Computed properties of Nb4SnC2P (P-6m2)

Nb4SnC2P was derived from Nb4GaC2P (P-6m2) by replacing Ga by Sn.

Structure relaxed by r2SCAN in our DFT code. Relaxed separately: the hybrid HSE06 (our DFT code) and PBEsol (our DFT code).

Computing times, on virtual CPUs of a shared AMD EPYC server
Method | k-points | One run
r2SCAN (our DFT code) | 14×14×3 | 58 s on 1 CPU
PBEsol (our DFT code) | 14×14×3 | 30 s on 1 CPU
SCAN (VASP) | 14×14×3 | not given
TM (VASP) | 14×14×3 | not given
HSE06 (our DFT code) | 11×11×3 | 39 s on 6 CPUs
HISS (our DFT code) | 11×11×3 | 48 s on 6 CPUs
One run is the wall time to compute the 8-atom cell from scratch, at fixed geometry with those k-points, plus any analysis of its bands, orbitals and charges, which differs between methods.

The formation energy's elemental references include diamond-cubic C and orthorhombic P. The resistivity is only the part that phonons cause in a perfect, ordered crystal, by the Boltzmann equation with harmonic phonons and no thermal expansion. In tests, half of 74 compounds measured 1.1 to 2 times r2SCAN's value, or 1.2 to 2.1 times PBEsol's, in part from their defects. A quarter measured more, carbides often several times as much, and a few about a third less than was computed. The mean over directions is the inverse of the mean conductivity, and is near a polycrystal's value. HSE06 tends to make a metal's bands too wide and its moments too large, so a GGA is often nearer to measurement.

Formation energy (eV/atom): r2SCAN gives −0.728, HSE06 gives −0.766, PBEsol gives −0.729
Volume per atom (Å³): r2SCAN gives 14.80, HSE06 gives 14.55, PBEsol gives 14.44
Resistivity from phonons at 300 K (mean over directions), in μΩ cm: r2SCAN gives 26.9, PBEsol gives 20.6
Bulk modulus (GPa): PBEsol gives 200

It has no band gap in r2SCAN, and the states at the Fermi level are mainly Nb d. It has none in HSE06 or HISS either.

At 0 K, r2SCAN finds no imaginary vibration in a supercell of 400 atoms.

The crystal is hexagonal (P-6m2). Its primitive cell in fractional coordinates:
a, b, c = 3.282, 3.282, 12.691 Å; α, β, γ = 90°, 90°, 120°
C 0.6667 0.3333 0.269
C 0.6667 0.3333 0.731
P 0.3333 0.6667 0.5
Sn 0 0 0
Nb 0 0 0.3638
Nb 0 0 0.6362
Nb 0.3333 0.6667 0.1828
Nb 0.3333 0.6667 0.8172